Trigonal Li2GeWO6 from first principles

The starting structure is that of LiNbO3 (R-3c), with Nb replaced by equal parts of Ge and W in one ordered arrangement.

Structure relaxed by PBE in the program Quantum ESPRESSO. Also run on that structure: the hybrid HSE06@PBE (GPAW). Relaxed separately: the machine-learned potential PET-OMAD-S.

Computing times, on virtual CPUs of a shared server
Method | k-points | One run
PBE (Quantum ESPRESSO) | 6×6×6 | 2.1 min on 2 CPUs
HSE06@PBE (GPAW) | 4×4×4 | not given
PET-OMAD-S | n/a | under 1 s on 1 CPU
One run is the wall time to compute the 10-atom cell from scratch, at fixed geometry with those k-points, plus any analysis of its bands, orbitals and charges, which differs between methods.

The HSE06@PBE k-mesh misses a band edge, which was reached by a step of 0.11 eV along the PBE bands. Spin-orbit coupling is left out of the properties listed below, though the crystal holds W. In PBE, the valence edge lies off the points of symmetry and was only roughly located, which at times puts the hole mass 10% or more off.

{"space_group": "R-3 (No. 148, hexagonal axes)", "abc_angstrom": [5.069, 5.069, 13.231], "angles": [90, 90, 120], "sites": [["Li", "6c", 0, 0, 0.2738], ["O", "18f", 0.001, 0.3863, 0.2518], ["Ge", "3a", 0, 0, 0], ["W", "3b", 0, 0, 0.5]]}

Li has 3 O at 1.98 Å; Ge has 6 O at 1.91 Å; W has 6 O at 1.93 Å.

Property | Method and value
Band gap (eV) | PBE gives 2.67, HSE06@PBE gives 4.27
Formation energy (eV/atom) | PBE gives −1.986
Volume per atom (Å³) | PBE gives 9.81, PET-OMAD-S gives 9.54
Bulk modulus (GPa) | PBE gives 160, PET-OMAD-S gives 160
Harmonic-mean electron mass (m_e) | PBE gives 0.838
Harmonic-mean hole mass (m_e) | PBE gives 2.28
Shear modulus (GPa) | PBE gives 108, PET-OMAD-S gives 102
Debye temperature from elasticity (K) | PBE gives 643, PET-OMAD-S gives 623

In PBE the gap is indirect; the valence edge is mainly O p; the conduction edge is mainly W d and O p.

At 0 K, PBE finds it unstable, with imaginary vibration at the zone centre (down to 66i cm⁻¹).